Relaxed structures: Cd3HgTe4

In Cd3HgTe4, one Te atom in 16 (next to 4 Cd) was replaced by S, As or Se. All runs used one cell of 32 atoms, in which the atoms and the lattice relaxed.

S substituting for Te (next to 4 Cd) in Cd3HgTe4 (Amm2), 1 in 16, relaxed in r2SCAN:
{"group": "Cmm2", "cell": {"a": 9.257, "b": 18.447, "c": 12.974}, "sites": [["Cd", "4c", 0.25, 0.25, 0.503], ["Cd", "4d", 0.2329, 0.5, 0.9888], ["Cd", "4e", 0, 0.1235, 0.2446], ["Cd", "4e", 0, 0.1255, 0.7499], ["Cd", "4e", 0, 0.3734, 0.2511], ["Cd", "4e", 0, 0.3855, 0.7611], ["Hg", "4c", 0.25, 0.25, 0.9999], ["Hg", "4d", 0.2492, 0, 0.5007], ["S", "2b", 0, 0.5, 0.876], ["Te", "2a", 0, 0, 0.3737], ["Te", "2a", 0, 0, 0.8761], ["Te", "2b", 0, 0.5, 0.3744], ["Te", "4e", 0, 0.2473, 0.3754], ["Te", "4e", 0, 0.2531, 0.8734], ["Te", "8f", 0.2457, 0.3758, 0.6294], ["Te", "8f", 0.2466, 0.3773, 0.1215]]}

S substituting for Te (next to 4 Cd) in Cd3HgTe4 (Amm2), 1 in 16, relaxed in PBEsol:
{"group": "Cmm2", "cell": {"a": 9.172, "b": 18.26, "c": 12.829}, "sites": [["Cd", "4c", 0.25, 0.25, 0.5029], ["Cd", "4d", 0.2328, 0.5, 0.9888], ["Cd", "4e", 0, 0.1234, 0.2446], ["Cd", "4e", 0, 0.1254, 0.7498], ["Cd", "4e", 0, 0.3733, 0.2511], ["Cd", "4e", 0, 0.3855, 0.7611], ["Hg", "4c", 0.25, 0.25, 0.9997], ["Hg", "4d", 0.2494, 0, 0.5006], ["S", "2b", 0, 0.5, 0.8761], ["Te", "2a", 0, 0, 0.3739], ["Te", "2a", 0, 0, 0.8764], ["Te", "2b", 0, 0.5, 0.3744], ["Te", "4e", 0, 0.2472, 0.3755], ["Te", "4e", 0, 0.253, 0.8732], ["Te", "8f", 0.2456, 0.3758, 0.6295], ["Te", "8f", 0.2466, 0.3773, 0.1217]]}

As substituting for Te (next to 4 Cd) in Cd3HgTe4 (Amm2), 1 in 16, relaxed in r2SCAN:
{"group": "Cmm2", "cell": {"a": 9.231, "b": 18.474, "c": 13.045}, "sites": [["As", "2b", 0, 0.5, 0.8744], ["Cd", "4c", 0.25, 0.25, 0.5008], ["Cd", "4d", 0.2298, 0.5, 0.9895], ["Cd", "4e", 0, 0.1232, 0.7505], ["Cd", "4e", 0, 0.1245, 0.2481], ["Cd", "4e", 0, 0.3742, 0.2486], ["Cd", "4e", 0, 0.3852, 0.7614], ["Hg", "4c", 0.25, 0.25, 0.9997], ["Hg", "4d", 0.2496, 0.5, 0.5034], ["Te", "2a", 0, 0, 0.3751], ["Te", "2a", 0, 0, 0.8784], ["Te", "2b", 0, 0.5, 0.3741], ["Te", "4e", 0, 0.2493, 0.3745], ["Te", "4e", 0, 0.251, 0.8723], ["Te", "8f", 0.2468, 0.3745, 0.6273], ["Te", "8f", 0.2497, 0.3768, 0.1228]]}

As substituting for Te (next to 4 Cd) in Cd3HgTe4 (Amm2), 1 in 16, relaxed in PBEsol:
{"group": "Cmm2", "cell": {"a": 9.145, "b": 18.285, "c": 12.9}, "sites": [["As", "2b", 0, 0.5, 0.8743], ["Cd", "4c", 0.25, 0.25, 0.5008], ["Cd", "4d", 0.2305, 0.5, 0.9897], ["Cd", "4e", 0, 0.1232, 0.7505], ["Cd", "4e", 0, 0.1245, 0.2482], ["Cd", "4e", 0, 0.3743, 0.2485], ["Cd", "4e", 0, 0.3847, 0.7609], ["Hg", "4c", 0.25, 0.25, 0.9997], ["Hg", "4d", 0.2496, 0.5, 0.5031], ["Te", "2a", 0, 0, 0.3752], ["Te", "2a", 0, 0, 0.8787], ["Te", "2b", 0, 0.5, 0.3741], ["Te", "4e", 0, 0.2494, 0.3746], ["Te", "4e", 0, 0.251, 0.8723], ["Te", "8f", 0.2468, 0.3745, 0.6274], ["Te", "8f", 0.2498, 0.3769, 0.1228]]}

Se substituting for Te (next to 4 Cd) in Cd3HgTe4 (Amm2), 1 in 16, relaxed in r2SCAN:
{"group": "Cmm2", "cell": {"a": 9.28, "b": 18.493, "c": 13.013}, "sites": [["Cd", "4c", 0.25, 0.25, 0.5017], ["Cd", "4d", 0.2399, 0.5, 0.9929], ["Cd", "4e", 0, 0.1242, 0.2466], ["Cd", "4e", 0, 0.1253, 0.7499], ["Cd", "4e", 0, 0.3739, 0.2507], ["Cd", "4e", 0, 0.3815, 0.7567], ["Hg", "4c", 0.25, 0.25, 0.0001], ["Hg", "4d", 0.2494, 0, 0.5005], ["Se", "2b", 0, 0.5, 0.8757], ["Te", "2a", 0, 0, 0.3739], ["Te", "2a", 0, 0, 0.8754], ["Te", "2b", 0, 0.5, 0.3745], ["Te", "4e", 0, 0.2484, 0.3753], ["Te", "4e", 0, 0.2519, 0.8739], ["Te", "8f", 0.2474, 0.3753, 0.6278], ["Te", "8f", 0.2479, 0.3766, 0.1231]]}

Se substituting for Te (next to 4 Cd) in Cd3HgTe4 (Amm2), 1 in 16, relaxed in PBEsol:
{"group": "Cmm2", "cell": {"a": 9.196, "b": 18.307, "c": 12.868}, "sites": [["Cd", "4c", 0.25, 0.25, 0.5017], ["Cd", "4d", 0.2401, 0.5, 0.9931], ["Cd", "4e", 0, 0.1242, 0.2466], ["Cd", "4e", 0, 0.1253, 0.7498], ["Cd", "4e", 0, 0.3739, 0.2507], ["Cd", "4e", 0, 0.3814, 0.7566], ["Hg", "4c", 0.25, 0.25, 0.9999], ["Hg", "4d", 0.2495, 0, 0.5003], ["Se", "2b", 0, 0.5, 0.8759], ["Te", "2a", 0, 0, 0.374], ["Te", "2a", 0, 0, 0.8756], ["Te", "2b", 0, 0.5, 0.3744], ["Te", "4e", 0, 0.2483, 0.3754], ["Te", "4e", 0, 0.2518, 0.8739], ["Te", "8f", 0.2474, 0.3754, 0.6278], ["Te", "8f", 0.2479, 0.3765, 0.1232]]}
